Crystal record: In8Sn3 (C2/m)

The starting structure is a calculated one from the Alexandria database (agm005536457).

We optimised the atoms and lattice with plane-wave r2SCAN in our DFT code, keeping the symmetry. We then ran the hybrid HSE12 (our DFT code) on the result. For comparison we relaxed it with PBEsol (our DFT code) and the machine-learned potential MACE-MPA-0.

Computing times, on virtual CPUs of a shared AMD EPYC server
Method | k-points | One run
r2SCAN (our DFT code) | 8×8×3 | 74 s on 2 CPUs
r2SCAN (VASP) | 8×8×3 | not given
PBEsol (our DFT code) | 8×8×3 | 85 s on 1 CPU
r2SCAN (our DFT code, second run) | 8×8×3 | 1.8 min on 4 CPUs
HSE06 (our DFT code) | 8×8×3 | 83 s on 12 CPUs
HSE12 (our DFT code) | 8×8×3 | 70 s on 12 CPUs
MACE-MPA-0 | n/a | under 1 s on 1 CPU
One run is the wall time to compute the 11-atom cell from scratch, at fixed geometry with those k-points, plus any analysis of its bands, orbitals and charges, which differs between methods.

HSE12 tends to make a metal's bands too wide and its moments too large, so a GGA is often nearer to measurement. HSE12 is a refit of the screened hybrid HSE06, with more exact exchange. The density of states is a broadened average over interpolated bands, and can be 20% or more from the value at the Fermi level itself.

The crystal is monoclinic (C2/m). Its primitive cell in extended XYZ format, in Å:
11
Lattice="5.4294 -2.4123 0.6136 5.4294 2.4123 0.6136 -3.7034 0 10.7568" pbc="T T T"
In 0.954 0 3.141
In 6.201 0 8.843
In -0.413 0 10.12
In 7.568 0 1.864
In 1.934 0 6.34
In 5.222 0 5.644
In 4.24 0 2.512
In 2.915 0 9.472
Sn 0 0 0
Sn -1.321 0 6.933
Sn 8.477 0 5.051

At 0 K, PBEsol finds it unstable against strain. In r2SCAN it is unstable against its elements.

Property | r2SCAN | PBEsol | MACE-MPA-0 | HSE12
Formation energy (eV/atom) | 0.061 | −0.004 | 0.010 | n/a
Volume per atom (Å³) | 26.61 | 25.84 | 27.37 | n/a
Bulk modulus (GPa) | n/a | n/a | 34 | n/a
Density of states within 0.4 eV of E_F (states/eV per atom) | 0.44 | 0.45 | n/a | 0.39
Highest phonon at Γ (cm⁻¹) | n/a | 105 | 99 | n/a

It has no band gap in r2SCAN, and the states at the Fermi level are mainly In p, Sn p and In s. It has none in HSE06 or HSE12 either.